Computed properties of LiSr2AsO (P4/mmm)

The starting structure is a calculated one from the Alexandria database (agm001611050).

The geometry is from HSE06 (VASP, 520 eV cutoff) under symmetry constraints. Values from r2SCAN (VASP) follow a separate relaxation.

Computing times, on virtual CPUs of a shared Intel Xeon server
Method | k-points | One run
HSE06 (VASP) | 5×5×5 | 5.4 min on 12 CPUs
r2SCAN (VASP) | 5×5×6 | 88 s on 1 CPU
r2SCAN+rVV10 (VASP) | 5×5×6 | 1.9 min on 1 CPU
rMS-RPBEl (VASP) | 5×5×6 | 61 s on 1 CPU
HSE12s (VASP) | 3×3×4 | 2.6 min on 6 CPUs
One run is the wall time to compute the 5-atom cell from scratch, at fixed geometry with those k-points, plus any analysis of its bands, orbitals and charges, which differs between methods. Semilocal runs correct the energies, forces and stresses of HSE06 (VASP) and HSE12s (VASP) for a coarse k-mesh, and a single run's time leaves them out.

A mobility here is the drift mobility that phonons alone allow, with no impurities, defects or alloy disorder; a Hall mobility can be 0.6 to 2 times that. It is from the Boltzmann equation at its own method's geometry, with bands fitted to a separate HSE06 run and spin–orbit coupling added. The phonons and couplings are PBEsol's, as the program for them takes no meta-GGA. The phonons are adjusted to match the speeds of sound and zone-centre vibrations of that method, and PBEsol's permittivity is lowered by a rule tuned to measured ones. In tests with r2SCAN the mobility was 0.7 to 1.2 times the highest measured one for the purest crystals (Si, Ge, GaAs and InP). Across 33 crystals this ratio was typically 1.3, as it was with PBEsol, and between 0.8 and 5 in four cases out of five. A change of under about 10% can be numerical.

The crystal is tetragonal (P4/mmm). Its primitive cell in JSON:
{"lattice_angstrom": [[5.0206, 0.0, 0.0], [0.0, 5.0206, 0.0], [0.0, 0.0, 4.1901]], "species": ["Li", "O", "As", "Sr", "Sr"], "fractional": [[0.0, 0.0, 0.0], [0.0, 0.0, 0.5], [0.5, 0.5, 0.0], [0.0, 0.5, 0.5], [0.5, 0.0, 0.5]]}

Band gap (eV): HSE06 gives 0.54, r2SCAN gives 0.31
Formation energy (eV/atom): HSE06 gives −1.755, r2SCAN gives −1.879
Volume per atom (Å³): HSE06 gives 21.12, r2SCAN gives 21.22
Electron mobility at 300 K (mean over directions), in cm²/(V s): r2SCAN gives 139

In HSE06 the valence edge is mainly As p; the conduction edge is mainly Sr d. All-electron WC in the program FLEUR disagrees on the band gap, giving 0.00 eV. Local-orbital WC in the program SIESTA disagrees on the band gap, giving 0.00 eV.

At 0 K, PBEsol in the program Quantum ESPRESSO finds no imaginary vibration at the zone centre, though the machine-learned potential SevenNet-l3i5+D3(BJ) finds a vibration that is very soft or unstable.